Relaxed structures: GaAl6N7

The amount of Hg in GaAl6N7 was varied, by putting it in place of one Al atom (site 4 of 6) in cells of 42 and 14 atoms. In each cell the atoms and the lattice relaxed.

GaAl6N7 (R3m), relaxed in rSCAN (VASP):
{"group": "R3m", "cell": {"a": 3.098, "c": 53.131}, "sites": [["Al", "3a", 0, 0, 0.1433], ["Al", "3a", 0, 0, 0.2853], ["Al", "3a", 0, 0, 0.4294], ["Al", "3a", 0, 0, 0.5713], ["Al", "3a", 0, 0, 0.8573], ["Al", "3a", 0, 0, 0.9993], ["Ga", "3a", 0, 0, 0.7142], ["N", "3a", 0, 0, 0.1077], ["N", "3a", 0, 0, 0.2497], ["N", "3a", 0, 0, 0.3941], ["N", "3a", 0, 0, 0.5357], ["N", "3a", 0, 0, 0.6774], ["N", "3a", 0, 0, 0.8217], ["N", "3a", 0, 0, 0.9637]]}

Hg substituting for Al (site 4 of 6) in GaAl6N7 (R3m), 5.56% Hg, spin-polarized, relaxed in PBEsol (VASP):
42
Lattice="4.6884 -2.7068 0.0002 4.6881 2.7063 0.0001 -1.5623 0.902 17.9573" pbc="T T T"
Al -0.001 0.001 0.012
Al 3.126 0 0.019
Al 6.251 -0.001 0.019
N -0.001 0 1.903
N 3.126 0 1.918
N 6.251 -0.001 1.918
Al 3.131 -1.808 2.537
Al 1.557 0.899 2.537
Al 4.688 0.909 2.537
N 3.143 -1.815 4.433
N 1.546 0.892 4.433
N 4.688 0.922 4.433
Al 1.582 -0.913 5.058
Al 4.689 -0.881 5.057
Al 3.107 1.793 5.057
N 1.79 -1.033 6.924
N 4.689 -0.641 6.923
N 2.899 1.673 6.923
Hg 0 0 7.743
Al 3.126 0 7.717
Al 6.251 -0.001 7.717
N 3.126 0 9.631
N 6.251 -0.001 9.631
N 0 0 9.924
Al 3.107 -1.794 10.319
Al 1.583 0.913 10.319
Al 4.689 0.879 10.319
N 3.108 -1.794 12.224
N 1.581 0.912 12.224
N 4.689 0.881 12.224
Al 1.555 -0.898 12.833
Al 4.689 -0.912 12.833
Al 3.134 1.809 12.833
N 1.56 -0.9 14.725
N 4.688 -0.907 14.725
N 3.13 1.807 14.725
Ga 0.001 -0.001 15.419
Ga 3.126 0 15.408
Ga 6.251 -0.001 15.408
N 0.001 -0.001 17.37
N 3.126 0.001 17.364
N 6.25 -0.001 17.364

Hg substituting for Al (site 4 of 6) in GaAl6N7 (R3m), 16.7% Hg, spin-polarized, relaxed in PBEsol (VASP):
14
Lattice="-3.1323 0 0 1.5661 -2.7126 0 1.5661 0.9042 18.6613" pbc="T T T"
N 0 0 1.856
Al 0 -1.808 2.472
N 0 -1.808 4.372
Al -1.566 -0.904 4.988
N -1.566 -0.904 6.867
Hg 0 0 8.242
N 0 0 10.423
Al 0 -1.808 10.973
N 0 -1.808 12.879
Al 1.566 -0.904 13.487
N 1.566 -0.904 15.378
Ga 0 0 16.057
N 0 0 18.016
Al 0 -1.808 18.616

Hg substituting for Al (site 4 of 6) in GaAl6N7 (R3m), 16.7% Hg, spin-polarized, relaxed in rSCAN (VASP):
14
Lattice="-3.124 0 0 1.562 -2.7055 0 1.562 0.9018 18.6892" pbc="T T T"
N 0 0 1.849
Al 0 -1.804 2.464
N 0 -1.804 4.355
Al -1.562 -0.902 4.969
N -1.562 -0.902 6.843
Hg 0 0 8.267
N 0 0 10.464
Al 0 -1.804 11.012
N 0 -1.804 12.911
Al 1.562 -0.902 13.52
N 1.562 -0.902 15.403
Ga 0 0 16.09
N 0 0 18.049
Al 0 -1.804 18.646
